Relaxed structures from a DFT study of β-Ga2O3 (C2/m) with Lu on 8.33% of the Ga sites (3.2×10²¹ cm⁻³); periodic array of neutral dopants, site beside 6 O, at the undoped r2SCAN lattice

They can include metastable forms, forms that only their symmetry keeps from distorting, and reference structures, such as a clean host or a free molecule. Many lattices were held, and may come from another functional.

A doped cell at another concentration (23 Ga, 1 Lu and 36 O atoms), relaxed in r2SCAN on the undoped crystal's lattice:
60
Lattice="4.7396 4.5596 5.6432 -4.7396 4.5596 -5.6432 -7.5168 4.5596 5.6385" pbc="T T T"
Ga -4.029 4.52 -3.965
O -3.539 4.567 -2.191
Ga -6.834 7.599 -1.65
O -5.8 6.098 -1.371
Ga -3.907 6.074 -0.972
O -8.169 7.599 -0.354
O -2.016 3.04 -0.343
O -2.021 6.062 -0.314
O -10.226 9.12 0.345
O -4.088 4.554 0.369
O -4.097 7.599 0.419
Ga -8.349 6.073 1.034
Ga -8.349 9.126 1.034
Ga -2.2 1.502 1.064
Ga -2.2 4.578 1.064
Ga -2.22 7.599 1.084
O -0.333 1.423 1.387
O -0.333 4.657 1.387
O -6.448 6.065 1.38
O -0.312 7.599 1.397
O -6.448 9.134 1.38
Ga -5.469 7.599 1.643
Lu 0.83 3.04 1.698
Ga -5.425 4.564 1.665
Ga 0.71 6.119 1.678
O -2.534 3.04 2.212
O -2.592 6.081 2.234
O -8.706 7.599 2.195
O -2.592 9.118 2.234
O -8.754 10.67 2.185
O -4.943 4.543 3.431
O -4.921 7.599 3.369
O -4.943 10.655 3.431
O 1.2 6.072 3.453
O 1.297 3.04 3.645
Ga -2.041 6.07 3.976
Ga -8.215 7.599 3.966
Ga -2.041 9.129 3.976
Ga -8.247 10.638 3.971
O -7.214 6.074 4.24
O -7.214 9.124 4.24
O -7.239 12.159 4.249
O -1.06 4.541 4.272
O -1.059 7.599 4.273
Ga -5.27 6.086 4.529
Ga -5.27 9.113 4.529
Ga 0.85 7.599 4.601
Ga -5.333 12.159 4.603
Ga 0.833 4.565 4.671
O 2.718 4.577 5.329
O -3.376 6.042 5.272
O -3.376 9.157 5.272
O -5.332 7.599 5.811
O 0.651 6.085 6.012
O -5.486 10.638 5.989
Ga -3.536 7.599 6.621
O -1.673 7.599 7.02
Ga -0.685 6.075 7.308
O -4.015 9.088 7.828
Ga -3.508 9.12 9.614

A doped cell at another concentration (23 Ga, 1 Lu and 36 O atoms), relaxed in r2SCAN on the undoped crystal's lattice:
60
Lattice="4.7396 4.5596 5.6432 -4.7396 4.5596 -5.6432 -7.5168 4.5596 5.6385" pbc="T T T"
Ga -4.037 4.552 -3.979
O -3.599 4.547 -2.204
Ga -6.841 7.598 -1.674
O -5.828 6.09 -1.393
Ga -3.923 6.085 -1.066
O -2.032 3.039 -0.363
O -8.159 7.599 -0.352
O -2.045 6.087 -0.341
O -4.069 4.574 0.328
O -4.098 7.599 0.336
O -10.241 9.097 0.341
Ga -2.209 1.516 1.033
Ga -2.209 4.561 1.034
Ga -8.327 6.116 1.036
Ga -8.326 9.08 1.036
Ga -2.219 7.597 1.051
O -0.318 1.501 1.385
O -0.319 4.577 1.384
O -6.403 6.069 1.386
O -0.307 7.598 1.353
O -6.403 9.129 1.386
Ga 0.645 3.039 1.645
Ga -5.334 4.591 1.682
Ga 0.703 6.086 1.664
Ga -5.417 7.599 1.663
O -2.584 3.038 2.194
O -2.595 6.075 2.198
O -8.685 7.598 2.202
O -2.594 9.121 2.199
O -8.777 10.467 2.292
O 1.189 3.039 3.407
O 1.143 6.09 3.439
O -4.923 7.599 3.435
O -4.933 4.561 3.458
O -4.932 10.636 3.457
Ga -2.096 6.062 3.962
Ga -8.213 7.598 3.97
Ga -2.095 9.137 3.963
Ga -8.224 10.599 4.024
O -1.089 4.548 4.25
O -7.244 12.158 4.162
O -7.208 6.091 4.283
O -1.127 7.599 4.271
O -7.207 9.105 4.283
Ga 0.816 4.553 4.576
Ga -5.315 6.078 4.592
Ga 0.796 7.599 4.596
Ga -5.313 9.12 4.59
Ga -5.33 12.158 4.591
O 2.695 4.55 5.302
O -3.428 5.99 5.257
O -3.427 9.208 5.258
O -5.58 7.598 5.948
O 0.67 6.064 5.97
O -5.502 10.66 5.983
Lu -3.565 7.597 6.791
O -1.501 7.6 7.04
Ga -0.594 6.048 7.324
O -4.038 9.29 7.934
Ga -3.485 9.157 9.666

A doped cell (11 Ga, 1 Lu and 18 O atoms), relaxed in r2SCAN on the undoped crystal's lattice:
30
Lattice="-1.3886 0 5.6408 6.1282 4.5596 0.0024 -6.1282 4.5596 -0.0024" pbc="T T T"
O 1.939 3.04 0.302
O -4.086 4.55 0.32
O 2.042 6.089 0.323
Ga -2.198 1.558 1.028
Ga -2.198 4.522 1.028
Lu -2.19 7.599 1.186
O -0.295 1.489 1.4
O -0.295 4.59 1.4
O -0.12 7.599 1.368
Ga 0.653 3.04 1.649
Ga -5.327 4.584 1.685
Ga 0.801 6.055 1.688
O -2.569 3.04 2.199
O 3.443 4.748 2.296
O -2.685 5.891 2.294
O 1.217 3.04 3.411
O -4.969 4.55 3.464
O 1.159 6.089 3.467
Ga -2.091 3.04 3.968
Ga 4.025 4.621 4.018
Ga -2.103 6.018 4.016
O -1.154 7.599 4.154
O -1.073 1.543 4.276
O -1.073 4.537 4.276
Ga 0.82 1.525 4.583
Ga 0.82 4.555 4.583
Ga 0.773 7.599 4.597
O -3.409 3.04 5.287
O 2.693 4.633 5.285
O -3.436 6.006 5.283
